Orthorhombic W2MoSi3 from first principles

This crystal was derived from W2MoC3 (Amm2; itself made from WC by substitution) by replacing C by Si.

VASP relaxed the cell in r2SCAN, with PBE PAW potentials (Si, Mo_sv, W_sv), a 520 eV cutoff, Gaussian smearing of 0.1 eV. A copy was also relaxed with PBEsol (VASP) and the machine-learned potential PET-OMat-S.

Computing times, on virtual CPUs of a shared server
Method | k-points | One run
r2SCAN (VASP) | 11×10×10 | not given
r2SCAN (GPAW) | 11×10×10 | 8.9 min on 8 CPUs
PBEsol (VASP) | 11×10×10 | not given
LAK (VASP) | 11×10×10 | not given
PET-OMat-S | n/a | under 1 s on 1 CPU
One run is the wall time to compute the 6-atom cell from scratch, at fixed geometry with those k-points, plus any analysis of its bands, orbitals and charges, which differs between methods.

The density of states is a broadened average over interpolated bands, and can be 20% or more from the value at the Fermi level itself.

Formation energy (eV/atom): r2SCAN gives −0.113, PBEsol gives −0.211, PET-OMat-S gives −0.140
Volume per atom (Å³): r2SCAN gives 14.84, PBEsol gives 14.64, PET-OMat-S gives 14.91
Density of states at E_F (states/eV per atom): r2SCAN gives 0.32, PBEsol gives 0.35

It has no band gap in r2SCAN, and the states at the Fermi level are mainly W d and Mo d.

At 0 K, PET-OMat-S finds a vibration that is very soft or unstable.

data_W2MoSi3
_symmetry_space_group_name_H-M 'Amm2'
_symmetry_Int_Tables_number 38
_cell_length_a 3.486
_cell_length_b 3.135
_cell_length_c 16.294
_cell_angle_alpha 90
_cell_angle_beta 90
_cell_angle_gamma 90
loop_
_atom_site_label
_atom_site_fract_x
_atom_site_fract_y
_atom_site_fract_z
Si1 0.5 0 0.5554
Si2 0.5 0 0.2232
Si3 0.5 0 0.8881
Mo1 0 0 0.3335
W1 0 0 0.9999
W2 0 0 0.6665